Monoclinic Sc2Zr2SeS5 from first principles

Sc2Zr2SeS5 was modelled from ScZrSe3 (P-6c2) by replacing 83.3% of the Se by S in an ordered pattern.

Our DFT code relaxed the cell in r2SCAN, with our DFT code's soft PAW datasets, plane waves to 500 eV, Gaussian smearing of 0.1 eV. A copy was also relaxed with the hybrid HSE06 (our DFT code) and PBEsol (our DFT code).

Computing times, on virtual CPUs of a shared AMD EPYC server
Method | k-points | One run
r2SCAN (our DFT code) | 6×6×5 | 86 s on 1 CPU
PBEsol (our DFT code) | 6×6×5 | 71 s on 1 CPU
SCAN (VASP) | 6×6×5 | not given
HSE06 (our DFT code) | 6×6×5 | 90 s on 6 CPUs
One run is the wall time to compute the 10-atom cell from scratch, at fixed geometry with those k-points, plus any analysis of its bands, orbitals and charges, which differs between methods.

The formation energy's elemental references include the S8 molecule. HSE06 tends to make a metal's bands too wide and its moments too large, so a GGA is often nearer to measurement. The density of states is a broadened average over interpolated bands, and can be 20% or more from the value at the Fermi level itself.

The crystal is monoclinic (Pm). Its primitive cell in extended XYZ format, in Å:
10
Lattice="6.3632 -0.0051 0 -3.186 5.5755 0 0 0 6.2991" pbc="T T T"
Sc 3.151 5.551 0.009
Sc 3.151 5.551 3.14
S -1.151 5.469 1.575
S 2.044 3.831 1.575
S -0.946 1.857 1.575
S -2.087 3.821 4.724
S 1.107 5.471 4.724
Se 1.123 1.847 4.724
Zr -0.031 3.732 0.009
Zr -0.031 3.732 3.141

At 0 K, PBEsol finds no imaginary vibration at the zone centre.

Formation energy (eV/atom): r2SCAN gives −1.939, HSE06 gives −1.868, PBEsol gives −1.739
Volume per atom (Å³): r2SCAN gives 22.34, HSE06 gives 22.19, PBEsol gives 21.39
Bulk modulus (GPa): r2SCAN gives 49, PBEsol gives 46
Density of states within 0.4 eV of E_F (states/eV per atom): r2SCAN gives 0.26, HSE06 gives 0.21, PBEsol gives 0.29
Shear modulus (GPa): r2SCAN gives 39, PBEsol gives 38
Debye temperature from elasticity (K): r2SCAN gives 373, PBEsol gives 365

It has no band gap in r2SCAN, and the states at the Fermi level are mainly Zr d and Sc d. It has none in HSE06 either.